Relaxed structures from a DFT study of interstitial Au in Si3N4 (P63/m)

They can include metastable forms and reference structures, such as a clean host or a free molecule. Learned potentials proposed many of the starting structures, and made any amorphous part.

A periodic cell (AuN48Si36, charge +2, net moment 1 μB), relaxed in DD-RSH-CAM:
85
Lattice="3.8028 -6.5866 5.8122 -7.6055 0 5.8122 -3.8028 -6.5866 -5.8122" pbc="T T T"
N -2.776 -8.776 -2.178
N -6.212 -6.384 -2.187
N -2.418 -4.596 -2.184
N -1.02 -10.958 -0.722
Si -3.589 -9.263 -0.728
N -5.171 -8.561 -0.729
N -9.027 -6.816 -0.723
N -1.416 -6.794 -0.723
Si -6.227 -5.434 -0.734
Si -1.597 -5.073 -0.725
N -4.83 -4.404 -0.733
N -1.374 -1.981 -0.72
Si -0.199 -10.483 0.734
N -7.602 -8.768 0.717
N -2.776 -8.773 0.726
N 0.023 -8.772 0.745
Si -6.009 -8.104 0.718
Si -8.995 -7.755 0.741
Si -1.379 -7.743 0.727
N -6.189 -6.383 0.715
N -2.434 -4.616 0.722
Si -4.016 -3.914 0.721
N -3.805 -2.187 0.734
Si -2.21 -1.518 0.736
Si -5.37 -11.611 2.142
Si 1.342 -5.381 2.134
Si -2.399 -12.018 2.182
N -3.794 -10.983 2.178
N -1.01 -10.993 2.177
Si -3.59 -9.256 2.17
N -5.188 -8.582 2.177
N -9.037 -6.802 2.182
N -1.394 -6.794 2.18
Si -6.21 -5.448 2.166
Si -9.21 -5.091 2.181
Si -1.611 -5.073 2.172
N -7.614 -4.433 2.17
N -4.83 -4.401 2.17
N -0.027 -4.382 2.185
Si -7.339 -2.762 2.174
Si 0.205 -2.664 2.185
N -1.37 -1.959 2.178
N -6.317 -11.296 3.608
Si -0.212 -10.508 3.634
Si -7.872 -10.415 3.631
N -2.793 -8.77 3.628
N -0.009 -8.781 3.627
N -7.597 -8.745 3.635
Si -6.001 -8.086 3.624
Si -9.001 -7.729 3.639
Si -1.404 -7.746 3.623
N -6.174 -6.374 3.623
N 1.55 -6.369 3.609
N -2.433 -4.632 3.626
Si -4.007 -3.927 3.62
N -6.548 -2.251 3.647
N -3.776 -2.208 3.62
Si -2.191 -1.518 3.632
Si 1.567 -8.153 3.663
Si -5.144 -1.209 3.67
Si -5.397 -11.684 5.102
N -3.825 -10.992 5.06
Si -3.604 -9.281 5.071
N -5.182 -8.565 5.079
N -1.409 -6.802 5.081
Si -6.216 -5.422 5.064
Si 1.399 -5.401 5.111
Si -1.592 -5.073 5.069
N -7.609 -4.409 5.088
N -4.818 -4.402 5.075
N 0.003 -4.404 5.071
Si -7.395 -2.71 5.106
N -6.226 -11.199 6.537
N -2.783 -8.806 6.527
Si -6.011 -8.08 6.514
Si -1.399 -7.776 6.507
N -6.184 -6.362 6.528
N 1.409 -6.376 6.536
N -2.429 -4.609 6.524
Si -4.013 -3.881 6.511
N -6.591 -2.189 6.542
N -5.091 -8.468 8.009
N -1.551 -6.808 8.008
N -4.86 -4.341 7.97
Au -3.803 -6.589 8.714

A periodic cell (AuN48Si36, charge +1), relaxed in DD-RSH-CAM:
85
Lattice="3.8028 -6.5866 5.8122 -7.6055 0 5.8122 -3.8028 -6.5866 -5.8122" pbc="T T T"
N -2.77 -8.782 -2.174
N -6.196 -6.384 -2.174
N -2.407 -4.614 -2.175
N -0.995 -11.018 -0.721
Si -3.586 -9.265 -0.721
N -5.168 -8.559 -0.724
N -9.022 -6.802 -0.72
N -1.401 -6.802 -0.724
Si -6.207 -5.436 -0.721
Si -1.581 -5.079 -0.722
N -4.805 -4.418 -0.724
N -1.357 -1.961 -0.72
Si -0.193 -10.514 0.737
N -7.6 -8.78 0.731
N -2.774 -8.766 0.727
N 0.008 -8.797 0.731
Si -6.001 -8.11 0.728
Si -1.374 -7.75 0.727
Si -8.987 -7.749 0.737
N -6.18 -6.389 0.727
N -2.418 -4.626 0.727
Si -3.998 -3.921 0.728
N -3.781 -2.201 0.731
Si -2.195 -1.515 0.737
Si -2.393 -12.02 2.19
Si -5.346 -11.603 2.185
N -3.765 -10.972 2.186
N -0.99 -11.013 2.187
Si -3.575 -9.253 2.18
N -5.169 -8.567 2.182
N -9.02 -6.809 2.187
N -1.395 -6.8 2.18
Si -6.201 -5.451 2.18
Si 1.326 -5.434 2.185
Si -9.19 -5.09 2.189
Si -1.596 -5.077 2.18
N -7.595 -4.429 2.186
N -4.81 -4.415 2.181
N -0.013 -4.382 2.185
Si -7.353 -2.743 2.185
Si 0.21 -2.67 2.189
N -1.363 -1.959 2.186
N -6.196 -11.172 3.645
Si -0.194 -10.51 3.64
N -7.594 -8.782 3.636
N -2.777 -8.763 3.636
N 0.006 -8.791 3.635
Si -5.998 -8.109 3.633
Si -8.983 -7.75 3.64
Si -1.376 -7.747 3.632
N -6.176 -6.387 3.636
N 1.378 -6.387 3.644
N -2.419 -4.629 3.635
Si -3.999 -3.923 3.632
N -6.554 -2.221 3.644
N -3.785 -2.204 3.635
Si -2.197 -1.519 3.639
Si -7.797 -10.484 3.658
Si 1.582 -8.118 3.658
Si -5.158 -1.178 3.658
Si -5.373 -11.658 5.1
N -3.788 -10.987 5.092
Si -3.579 -9.276 5.082
N -5.162 -8.556 5.092
N -1.407 -6.799 5.091
Si -6.219 -5.435 5.082
Si 1.387 -5.431 5.099
Si -1.573 -5.068 5.081
N -7.598 -4.4 5.092
N -4.805 -4.424 5.091
N 0.013 -4.394 5.092
Si -7.387 -2.692 5.098
N -6.208 -11.203 6.549
N -2.75 -8.805 6.54
Si -6.023 -8.12 6.524
Si -1.353 -7.763 6.523
N -6.225 -6.389 6.539
N 1.411 -6.38 6.549
N -2.396 -4.587 6.538
Si -3.996 -3.896 6.524
N -6.576 -2.196 6.548
N -5.138 -8.534 7.997
N -1.438 -6.79 7.997
Au -3.791 -6.594 7.993
N -4.797 -4.455 7.998

A periodic cell (AuN48Si36, net moment 1 μB), relaxed in DD-RSH-CAM:
85
Lattice="3.8028 -6.5866 5.8122 -7.6055 0 5.8122 -3.8028 -6.5866 -5.8122" pbc="T T T"
N -2.776 -8.766 -2.172
N -6.179 -6.386 -2.172
N -2.417 -4.628 -2.172
N -1.003 -11.013 -0.734
Si -3.583 -9.263 -0.72
N -5.161 -8.551 -0.721
N -9.013 -6.798 -0.734
N -1.412 -6.801 -0.721
Si -6.206 -5.439 -0.72
Si -1.583 -5.078 -0.72
N -4.801 -4.428 -0.721
N -1.357 -1.969 -0.734
Si -0.202 -10.52 0.729
N -7.594 -8.76 0.721
N -2.78 -8.769 0.732
N -0.013 -8.803 0.721
Si -5.997 -8.102 0.731
Si -8.986 -7.738 0.729
Si -1.382 -7.75 0.731
N -6.18 -6.381 0.732
N -2.412 -4.629 0.732
Si -3.994 -3.928 0.731
N -3.766 -2.216 0.721
Si -2.185 -1.522 0.729
Si -2.41 -12.029 2.184
Si -5.366 -11.641 2.185
N -3.775 -10.974 2.186
N -1.004 -11.013 2.182
Si -3.585 -9.261 2.185
N -5.165 -8.548 2.186
N -9.014 -6.797 2.183
N -1.412 -6.806 2.187
Si -6.204 -5.438 2.185
Si 1.368 -5.433 2.185
Si -9.189 -5.071 2.184
Si -1.584 -5.081 2.185
N -7.593 -4.417 2.186
N -4.796 -4.426 2.187
N -0.005 -4.39 2.186
Si -7.375 -2.706 2.185
Si 0.226 -2.68 2.184
N -1.356 -1.97 2.183
N -6.193 -11.144 3.642
Si -7.804 -10.465 3.644
Si -0.201 -10.517 3.637
N -7.589 -8.76 3.646
N -2.784 -8.769 3.642
N -0.015 -8.799 3.646
Si -5.993 -8.1 3.641
Si 1.569 -8.133 3.643
Si -8.984 -7.74 3.637
Si -1.385 -7.747 3.642
N -6.178 -6.378 3.641
N 1.352 -6.399 3.642
N -2.411 -4.633 3.642
Si -3.994 -3.932 3.642
N -6.531 -2.238 3.642
N -3.769 -2.22 3.646
Si -2.188 -1.523 3.637
Si -5.137 -1.182 3.644
Si -5.378 -11.655 5.088
N -3.788 -10.991 5.091
Si -3.578 -9.279 5.093
N -5.159 -8.554 5.102
N -1.41 -6.798 5.102
Si -6.223 -5.435 5.093
Si 1.387 -5.437 5.087
Si -1.572 -5.066 5.093
N -7.6 -4.397 5.091
N -4.804 -4.428 5.102
N 0.016 -4.393 5.092
Si -7.381 -2.688 5.088
N -6.221 -11.219 6.538
N -2.728 -8.828 6.539
Si -6.036 -8.132 6.536
Si -1.336 -7.768 6.536
N -6.258 -6.397 6.539
N 1.43 -6.385 6.537
N -2.387 -4.555 6.539
Si -4.001 -3.88 6.536
N -6.582 -2.177 6.538
N -5.233 -8.673 7.995
N -1.269 -6.803 7.996
Au -3.791 -6.594 7.987
N -4.87 -4.304 7.996

A periodic cell (AuN48Si36, charge -1), relaxed in DD-RSH-CAM:
85
Lattice="3.8028 -6.5866 5.8122 -7.6055 0 5.8122 -3.8028 -6.5866 -5.8122" pbc="T T T"
N -2.811 -8.749 -2.195
N -6.169 -6.368 -2.195
N -2.428 -4.648 -2.194
N -1.096 -10.901 -0.717
Si -3.605 -9.254 -0.74
N -5.188 -8.551 -0.746
N -8.891 -6.776 -0.716
N -1.411 -6.808 -0.745
Si -6.209 -5.427 -0.738
Si -1.593 -5.085 -0.739
N -4.808 -4.407 -0.746
N -1.422 -2.089 -0.717
Si -0.217 -10.487 0.711
N -7.597 -8.786 0.714
N -0.002 -8.776 0.714
N -2.8 -8.743 0.712
Si -6.01 -8.105 0.71
Si -8.972 -7.746 0.711
Si -1.387 -7.744 0.709
N -6.168 -6.382 0.712
N -2.439 -4.643 0.712
Si -4.011 -3.92 0.71
N -3.809 -2.204 0.714
Si -2.22 -1.534 0.71
N -0.03 -4.37 2.15
Si -2.4 -12.019 2.158
Si -5.358 -11.63 2.168
N -3.768 -10.967 2.15
N -1.002 -10.994 2.169
Si -3.583 -9.249 2.171
N -5.169 -8.547 2.16
N -9.018 -6.812 2.168
N -1.425 -6.793 2.158
Si -6.215 -5.449 2.171
Si 1.34 -5.414 2.169
Si -9.207 -5.088 2.16
Si -1.609 -5.069 2.172
N -7.611 -4.431 2.15
N -4.815 -4.426 2.16
Si -7.392 -2.722 2.167
Si 0.198 -2.659 2.159
N -1.389 -1.961 2.169
N -6.094 -11.008 3.621
Si -7.814 -10.557 3.622
Si -0.19 -10.487 3.618
N -7.612 -8.807 3.619
N 0.023 -8.777 3.619
N -2.77 -8.749 3.622
Si -6.022 -8.14 3.62
Si 1.64 -8.077 3.621
Si -8.986 -7.767 3.619
Si -1.349 -7.734 3.619
N -6.189 -6.402 3.621
N 1.166 -6.363 3.62
N -2.448 -4.614 3.622
Si -4.037 -3.89 3.62
N -6.485 -2.394 3.62
N -3.82 -2.18 3.619
Si -2.232 -1.511 3.619
Si -5.233 -1.131 3.623
Si -5.359 -11.634 5.073
N -3.772 -10.961 5.091
Si -3.581 -9.244 5.075
N -5.167 -8.54 5.081
N -1.431 -6.795 5.082
Si -6.212 -5.453 5.075
Si 1.346 -5.413 5.072
Si -1.614 -5.069 5.075
N -7.603 -4.429 5.091
N -4.811 -4.431 5.081
N -0.032 -4.377 5.091
Si -7.395 -2.717 5.073
N -6.239 -11.219 6.512
N -2.782 -8.76 6.541
Si -6.014 -8.118 6.534
Si -1.373 -7.739 6.534
N -6.193 -6.387 6.541
N 1.426 -6.384 6.511
N -2.433 -4.619 6.541
Si -4.021 -3.909 6.534
N -6.595 -2.163 6.512
N -5.214 -8.665 7.962
N -1.3 -6.773 7.963
N -4.895 -4.328 7.962
Au -3.804 -6.588 9.457

A periodic cell (AuN48Si36, atomic moments summing to 0.7 μB), relaxed in r2SCAN:
85
Lattice="3.8028 -6.5866 5.8122 -7.6055 0 5.8122 -3.8028 -6.5866 -5.8122" pbc="T T T"
N -2.806 -8.746 -2.186
N -6.195 -6.371 -2.187
N -2.443 -4.622 -2.186
N -1.084 -10.926 -0.723
Si -3.608 -9.244 -0.73
N -5.193 -8.548 -0.733
N -8.944 -6.771 -0.722
N -1.423 -6.789 -0.731
Si -6.224 -5.427 -0.731
Si -1.61 -5.069 -0.73
N -4.829 -4.403 -0.733
N -1.416 -2.042 -0.724
Si -0.229 -10.481 0.722
N -7.611 -8.776 0.721
N -0.015 -8.769 0.721
N -2.8 -8.742 0.721
Si -6.02 -8.1 0.72
Si -8.986 -7.734 0.722
Si -1.396 -7.73 0.722
N -6.193 -6.378 0.72
N -2.449 -4.619 0.721
Si -4.027 -3.91 0.721
N -3.819 -2.194 0.721
Si -2.229 -1.525 0.721
Si -2.418 -12.016 2.171
Si -5.372 -11.623 2.167
N -3.785 -10.96 2.166
N -1.022 -10.99 2.173
Si -3.596 -9.242 2.176
N -5.186 -8.551 2.172
N -9.031 -6.792 2.175
N -1.425 -6.781 2.173
Si -6.229 -5.438 2.174
Si 1.332 -5.407 2.166
Si -9.22 -5.071 2.171
Si -1.618 -5.059 2.176
N -7.622 -4.415 2.165
N -4.835 -4.408 2.172
N -0.035 -4.365 2.166
Si -7.404 -2.709 2.166
Si 0.195 -2.652 2.171
N -1.391 -1.957 2.173
N -6.17 -11.081 3.629
Si -7.84 -10.483 3.627
Si -0.22 -10.495 3.628
N -7.619 -8.767 3.627
N -0.019 -8.781 3.626
N -2.793 -8.744 3.63
Si -6.023 -8.109 3.627
Si 1.578 -8.114 3.627
Si -9.003 -7.735 3.629
Si -1.387 -7.728 3.628
N -6.199 -6.383 3.628
N 1.26 -6.369 3.628
N -2.451 -4.611 3.63
Si -4.034 -3.903 3.627
N -6.535 -2.29 3.628
N -3.807 -2.191 3.626
Si -2.221 -1.51 3.628
Si -5.182 -1.142 3.628
Si -5.373 -11.625 5.091
N -3.788 -10.956 5.092
Si -3.595 -9.239 5.083
N -5.185 -8.546 5.084
N -1.427 -6.783 5.085
Si -6.227 -5.441 5.082
Si 1.334 -5.407 5.09
Si -1.622 -5.06 5.083
N -7.616 -4.414 5.092
N -4.832 -4.411 5.084
N -0.038 -4.37 5.092
Si -7.405 -2.707 5.091
N -6.253 -11.205 6.523
N -2.796 -8.744 6.546
Si -6.027 -8.109 6.534
Si -1.384 -7.731 6.535
N -6.197 -6.381 6.545
N 1.411 -6.379 6.522
N -2.45 -4.614 6.547
Si -4.033 -3.899 6.534
N -6.601 -2.154 6.523
N -5.215 -8.627 7.978
N -1.342 -6.769 7.979
N -4.887 -4.344 7.978
Au -3.814 -6.58 9.449
